Relaxed structures: Mo3WO12

Biaxial strain was applied to Mo3WO12 in the (001) plane. Positive strain is tensile. Indices refer to the conventional cell of the ordered crystal (Cm). The atoms and the rest of the lattice relaxed, so that the only stress is the imposed one.

Mo3WO12 (Cm), +1% biaxial strain in the (001) plane, relaxed in r2SCAN+rVV10 (VASP):
{"group": "Cm", "cell": {"a": 7.809, "b": 7.48, "c": 7.127, "beta": 108.19}, "sites": [["Mo", "2a", 0.1496, 0, 0.2108], ["Mo", "4b", 0.1024, 0.2494, 0.7892], ["O", "2a", 0.0862, 0, 0.8631], ["O", "2a", 0.0893, 0.5, 0.8684], ["O", "2a", 0.2369, 0, 0.4569], ["O", "2a", 0.241, 0.5, 0.4587], ["O", "2a", 0.4134, 0, 0.1777], ["O", "2a", 0.4159, 0.5, 0.1764], ["O", "4b", 0.0116, 0.2519, 0.5434], ["O", "4b", 0.1616, 0.2499, 0.1352], ["O", "4b", 0.3339, 0.2488, 0.8223], ["W", "2a", 0.1489, 0.5, 0.2079]]}

Mo3WO12 (Cm), +1% biaxial strain in the (001) plane, relaxed in rev-vdW-DF2 (VASP):
{"group": "Cm", "cell": {"a": 7.815, "b": 7.516, "c": 7.319, "beta": 107.56}, "sites": [["Mo", "2a", 0.1505, 0, 0.2063], ["Mo", "4b", 0.1017, 0.2495, 0.7938], ["O", "2a", 0.0867, 0, 0.8647], ["O", "2a", 0.0896, 0.5, 0.8711], ["O", "2a", 0.2334, 0, 0.4467], ["O", "2a", 0.239, 0.5, 0.4483], ["O", "2a", 0.4127, 0, 0.1744], ["O", "2a", 0.415, 0.5, 0.172], ["O", "4b", 0.0143, 0.253, 0.5538], ["O", "4b", 0.161, 0.2497, 0.1329], ["O", "4b", 0.3347, 0.2491, 0.8262], ["W", "2a", 0.1498, 0.5, 0.2032]]}

Mo3WO12 (Cm), +2% biaxial strain in the (001) plane, relaxed in r2SCAN+rVV10 (VASP):
{"group": "Cm", "cell": {"a": 7.886, "b": 7.554, "c": 7.054, "beta": 108.59}, "sites": [["Mo", "2a", 0.1466, 0, 0.2093], ["Mo", "4b", 0.1054, 0.2493, 0.7906], ["O", "2a", 0.0884, 0, 0.8633], ["O", "2a", 0.0912, 0.5, 0.8681], ["O", "2a", 0.2374, 0, 0.4584], ["O", "2a", 0.2415, 0.5, 0.4603], ["O", "2a", 0.4135, 0, 0.1783], ["O", "2a", 0.4164, 0.5, 0.1771], ["O", "4b", 0.0111, 0.2517, 0.5419], ["O", "4b", 0.1597, 0.2502, 0.1354], ["O", "4b", 0.3335, 0.2489, 0.8214], ["W", "2a", 0.1456, 0.5, 0.2065]]}

Mo3WO12 (Cm), +2% biaxial strain in the (001) plane, relaxed in rev-vdW-DF2 (VASP):
{"group": "Cm", "cell": {"a": 7.893, "b": 7.59, "c": 7.233, "beta": 107.99}, "sites": [["Mo", "2a", 0.1475, 0, 0.2051], ["Mo", "4b", 0.1046, 0.2494, 0.7949], ["O", "2a", 0.0888, 0, 0.8648], ["O", "2a", 0.0915, 0.5, 0.8705], ["O", "2a", 0.2343, 0, 0.4487], ["O", "2a", 0.2395, 0.5, 0.4505], ["O", "2a", 0.4128, 0, 0.1752], ["O", "2a", 0.4155, 0.5, 0.173], ["O", "4b", 0.0136, 0.2526, 0.5517], ["O", "4b", 0.1593, 0.25, 0.1333], ["O", "4b", 0.3343, 0.2491, 0.8252], ["W", "2a", 0.1466, 0.5, 0.2022]]}

Mo3WO12 (Cm), +3% biaxial strain in the (001) plane, relaxed in r2SCAN+rVV10 (VASP):
{"group": "Cm", "cell": {"a": 7.963, "b": 7.628, "c": 6.985, "beta": 108.97}, "sites": [["Mo", "2a", 0.1439, 0, 0.208], ["Mo", "4b", 0.1082, 0.2492, 0.7919], ["O", "2a", 0.0907, 0, 0.8635], ["O", "2a", 0.0932, 0.5, 0.868], ["O", "2a", 0.2382, 0, 0.4599], ["O", "2a", 0.2419, 0.5, 0.4617], ["O", "2a", 0.4136, 0, 0.179], ["O", "2a", 0.4172, 0.5, 0.1778], ["O", "4b", 0.0105, 0.2515, 0.5405], ["O", "4b", 0.1577, 0.2505, 0.1355], ["O", "4b", 0.3331, 0.2489, 0.8205], ["W", "2a", 0.1424, 0.5, 0.2051]]}

Mo3WO12 (Cm), +3% biaxial strain in the (001) plane, relaxed in rev-vdW-DF2 (VASP):
{"group": "Cm", "cell": {"a": 7.97, "b": 7.665, "c": 7.155, "beta": 108.39}, "sites": [["Mo", "2a", 0.1446, 0, 0.2039], ["Mo", "4b", 0.1075, 0.2492, 0.796], ["O", "2a", 0.091, 0, 0.865], ["O", "2a", 0.0934, 0.5, 0.8702], ["O", "2a", 0.2352, 0, 0.4506], ["O", "2a", 0.24, 0.5, 0.4524], ["O", "2a", 0.413, 0, 0.1758], ["O", "2a", 0.4161, 0.5, 0.1739], ["O", "4b", 0.0129, 0.2522, 0.5499], ["O", "4b", 0.1573, 0.2503, 0.1334], ["O", "4b", 0.3339, 0.2491, 0.8242], ["W", "2a", 0.1434, 0.5, 0.201]]}

Mo3WO12 (Cm), +3% biaxial strain in the (001) plane, other dimensions held, relaxed in r2SCAN+rVV10 (VASP):
{"group": "Cm", "cell": {"a": 7.964, "b": 7.628, "c": 7.223, "beta": 108.27}, "sites": [["Mo", "2a", 0.143, 0, 0.2024], ["Mo", "4b", 0.1091, 0.2493, 0.7977], ["O", "2a", 0.0915, 0, 0.8669], ["O", "2a", 0.094, 0.5, 0.8723], ["O", "2a", 0.233, 0, 0.445], ["O", "2a", 0.238, 0.5, 0.4464], ["O", "2a", 0.4129, 0, 0.175], ["O", "2a", 0.4162, 0.5, 0.1727], ["O", "4b", 0.015, 0.2526, 0.5556], ["O", "4b", 0.1569, 0.2505, 0.1315], ["O", "4b", 0.334, 0.2491, 0.8251], ["W", "2a", 0.1416, 0.5, 0.1995]]}

Mo3WO12 (Cm), +3% biaxial strain in the (001) plane, other dimensions held, relaxed in rev-vdW-DF2 (VASP):
{"group": "Cm", "cell": {"a": 7.971, "b": 7.665, "c": 7.431, "beta": 107.6}, "sites": [["Mo", "2a", 0.1433, 0, 0.1972], ["Mo", "4b", 0.1089, 0.2493, 0.8029], ["O", "2a", 0.0922, 0, 0.8693], ["O", "2a", 0.0945, 0.5, 0.875], ["O", "2a", 0.2295, 0, 0.4337], ["O", "2a", 0.2354, 0.5, 0.4352], ["O", "2a", 0.4118, 0, 0.1706], ["O", "2a", 0.4147, 0.5, 0.1677], ["O", "4b", 0.018, 0.253, 0.567], ["O", "4b", 0.1562, 0.2502, 0.1288], ["O", "4b", 0.3352, 0.2493, 0.8299], ["W", "2a", 0.1421, 0.5, 0.1943]]}
